Relaxed structures: Si

In pure Si, a fraction x of the Si atoms was replaced by Sn. Every composition used one cell of 8 atoms, and the atoms and the lattice relaxed.

Sn7Si (P-43m), relaxed in PBE (VASP):
{"group": "P-43m", "cell": {"a": 6.505}, "sites": [["Si", "1a", 0, 0, 0], ["Sn", "3c", 0, 0.5, 0.5], ["Sn", "4e", 0.2386, 0.2386, 0.7614]]}
